Relaxed structures: TlInBi2

In TlInBi2, every Bi atom was replaced by P, As or Sb. Each began in the structure of TlInBi2, and the atoms and the lattice relaxed within its symmetry.

TlInBi2 (P4/mmm), unstable to distortion according to a learned potential, relaxed in PBEsol (VASP):
{"group": "P4/mmm", "cell": {"a": 4.082, "c": 7.022}, "sites": [["Bi", "2h", 0.5, 0.5, 0.2271], ["In", "1a", 0, 0, 0], ["Tl", "1b", 0, 0, 0.5]]}

TlInAs2 (P4/mmm), unstable to distortion according to a learned potential, relaxed in PBEsol (VASP):
{"group": "P4/mmm", "cell": {"a": 3.78, "c": 6.784}, "sites": [["As", "2h", 0.5, 0.5, 0.1877], ["In", "1a", 0, 0, 0], ["Tl", "1b", 0, 0, 0.5]]}

TlInSb2 (P4/mmm), unstable to distortion according to a learned potential, relaxed in PBEsol (VASP):
{"group": "P4/mmm", "cell": {"a": 4.017, "c": 6.872}, "sites": [["In", "1a", 0, 0, 0], ["Sb", "2h", 0.5, 0.5, 0.2147], ["Tl", "1b", 0, 0, 0.5]]}

TlInSb2 (P4/mmm), held on the lattice of TlInBi2, relaxed in PBEsol (VASP):
{"group": "P4/mmm", "cell": {"a": 4.082, "c": 7.02}, "sites": [["In", "1a", 0, 0, 0], ["Sb", "2h", 0.5, 0.5, 0.2075], ["Tl", "1b", 0, 0, 0.5]]}
